Computed properties of Sr2AsVO6 (P4/mmm)

Sr2AsVO6 was modelled from Pb2SbVO6 (Pmm2; itself made from PbTiO3 by substitution) by replacing Pb by Sr, then replacing Sb by As.

Method
VASP relaxed the cell in PBEsol, with PBE PAW potentials (O, V_sv, As, Sr_sv), a 520 eV cutoff, Gaussian smearing of 0.1 eV. A copy was also relaxed with the machine-learned potential MACE-MPA-0.

Computing times, on virtual CPUs of a shared server
Method | k-points | One run
PBEsol (VASP) | 9×4×9 | 3 min on 2 CPUs
MACE-MPA-0 | n/a | under 1 s on 1 CPU
One run is the wall time to compute the 10-atom cell from scratch, at fixed geometry with those k-points, plus any analysis of its bands, orbitals and charges, which differs between methods.

A machine-learned potential finds that this structure, once disturbed, distorts and gains at least 25 meV per atom. The density of states is a broadened average over interpolated bands, and can be 20% or more from the value at the Fermi level itself. PBEsol often misses the gap of magnetic compounds like this one. Bulk Sr2AsVO6 was computed with parallel spins. At its relaxed geometry under PBEsol, one antiparallel start ends about 110 meV per magnetic atom higher, and no other order was tried.

Structure
The crystal is tetragonal, P4/mmm (No. 123), with a = 3.851 Å, c = 7.821 Å. Its sites are O 2h (1/2, 1/2, 0.250), 2f (0, 1/2, 0), 2e (0, 1/2, 1/2); V 1d (1/2, 1/2, 1/2); As 1c (1/2, 1/2, 0); Sr 2g (0, 0, 0.255).

Properties
Property | PBEsol | MACE-MPA-0
Formation energy (eV/atom) | −2.425 | n/a
Spin moment per atom (μB) | 0.09 | n/a
Volume per atom (Å³) | 11.60 | 12.18
Bulk modulus (GPa) | n/a | 142
Density of states at E_F (states/eV per atom) | 0.25 | n/a

It has no band gap in PBEsol, and the states at the Fermi level are mainly V d.

Stability
At 0 K, MACE-MPA-0 finds it unstable, with imaginary vibration at the zone centre (down to 68i cm⁻¹).